Relaxed structures: Sc3InN4

Films of Sc3InN4 with (010) faces were cut to different thicknesses. Each has the bulk's composition, and bare surfaces. Indices refer to the conventional cell of the ordered crystal (C2/m). On the cubic axes of the simpler crystal in which Sc and In aren't told apart, (010) is of the type {110}. The in-plane lattice was held at the bulk's, and all atoms relaxed.

The (010) surface of Sc3InN4 (C2/m), 4.9 Å film, relaxed in PBE (Quantum ESPRESSO):
24
Lattice="5.5829 0.0002 0 -1.8037 10.5084 0 0 0 16.2389" pbc="T T F"
In 2.791 0 6.422
N 2.858 3.925 6.531
N 0.921 6.584 6.531
N 4.757 1.38 6.601
Sc 0.947 2.614 6.611
Sc -0.902 5.254 6.638
Sc 2.832 7.895 6.611
N -0.978 9.129 6.601
Sc 0 0 8.119
N 1.784 1.432 8.119
Sc 3.706 2.614 8.119
N -0.071 3.908 8.119
In 1.89 5.254 8.119
N 3.85 6.601 8.119
Sc 0.073 7.894 8.119
N 1.995 9.076 8.119
N 4.757 1.38 9.638
Sc 0.947 2.614 9.628
Sc -0.902 5.254 9.6
Sc 2.832 7.895 9.628
N -0.978 9.129 9.638
N 2.858 3.925 9.708
N 0.921 6.584 9.708
In 2.791 0 9.817

The (010) surface of Sc3InN4 (C2/m), 6.5 Å film, relaxed in PBE (Quantum ESPRESSO):
32
Lattice="5.5829 0.0002 0 -1.8037 10.5084 0 0 0 17.8584" pbc="T T F"
N 2.841 3.85 6.516
N 0.938 6.659 6.516
In 2.791 0 6.62
N 4.693 1.316 6.647
Sc -0.902 5.254 6.637
N -0.914 9.193 6.647
Sc 0.941 2.616 6.654
Sc 2.838 7.892 6.654
In 1.89 5.254 7.873
Sc 0 0 8.023
Sc 3.7 2.635 7.976
N -0.055 3.923 7.974
N 3.834 6.585 7.974
Sc 0.08 7.874 7.976
N 1.791 1.407 8.06
N 1.988 9.101 8.06
N 2.89 3.847 9.798
Sc -0.902 5.254 9.836
N 0.889 6.662 9.798
N 4.736 1.331 9.884
Sc 0.982 2.62 9.883
Sc 2.798 7.889 9.883
N -0.956 9.178 9.884
In 2.791 0 9.985
Sc 0 0 11.221
Sc 3.74 2.638 11.204
N -0.012 3.939 11.211
In 1.89 5.254 11.238
N 3.791 6.57 11.211
Sc 0.039 7.871 11.204
N 1.84 1.404 11.342
N 1.939 9.104 11.342

The (010) surface of Sc3InN4 (C2/m), 8.1 Å film, relaxed in PBE (Quantum ESPRESSO):
40
Lattice="5.5829 0.0002 0 -1.8037 10.5084 0 0 0 19.4779" pbc="T T F"
In 2.791 0 6.485
N 2.793 3.866 6.537
N 0.987 6.642 6.537
N 4.631 1.3 6.606
Sc 0.964 2.655 6.633
Sc 2.815 7.853 6.633
N -0.852 9.209 6.606
Sc -0.902 5.254 6.664
Sc 0 0 8.037
Sc 3.678 2.611 8.045
In 1.89 5.254 8.026
Sc 0.101 7.897 8.045
N 1.748 1.442 8.083
N -0.098 3.914 8.055
N 3.878 6.595 8.055
N 2.032 9.067 8.083
In 2.791 0 9.739
N 4.653 1.318 9.739
Sc 0.896 2.61 9.739
N 2.815 3.921 9.739
Sc -0.902 5.254 9.739
N 0.964 6.588 9.739
Sc 2.883 7.899 9.739
N -0.874 9.19 9.739
Sc 0 0 11.441
N 1.748 1.442 11.395
Sc 3.678 2.611 11.432
N -0.098 3.914 11.423
N 3.878 6.595 11.423
Sc 0.101 7.897 11.432
N 2.032 9.067 11.395
In 1.89 5.254 11.452
Sc 0.964 2.655 12.845
Sc -0.902 5.254 12.814
Sc 2.815 7.853 12.845
N 4.631 1.3 12.872
N 2.793 3.866 12.941
N 0.987 6.642 12.941
N -0.852 9.209 12.872
In 2.791 0 12.993
